Relaxed structures: ZrPd2Al

In ZrPd2Al, every Pd atom was replaced by Ni or Cu. Each began in the structure of ZrPd2Al, and the atoms and the lattice relaxed within its symmetry.

ZrCu2Al (Fm-3m), held on the lattice of ZrPd2Al, relaxed in PBEsol (VASP):
{"group": "Fm-3m", "cell": {"a": 6.385}, "sites": [["Al", "4a", 0, 0, 0], ["Cu", "8c", 0.25, 0.25, 0.25], ["Zr", "4b", 0, 0, 0.5]]}

ZrCu2Al (Fm-3m), held on the lattice of ZrPd2Al, relaxed in LDA (GPAW):
{"group": "Fm-3m", "cell": {"a": 6.333}, "sites": [["Al", "4a", 0, 0, 0], ["Cu", "8c", 0.25, 0.25, 0.25], ["Zr", "4b", 0, 0, 0.5]]}

ZrCu2Al (Fm-3m), held on the lattice of ZrPd2Al, relaxed in r2SCAN (GPAW):
{"group": "Fm-3m", "cell": {"a": 6.43}, "sites": [["Al", "4a", 0, 0, 0], ["Cu", "8c", 0.25, 0.25, 0.25], ["Zr", "4b", 0, 0, 0.5]]}
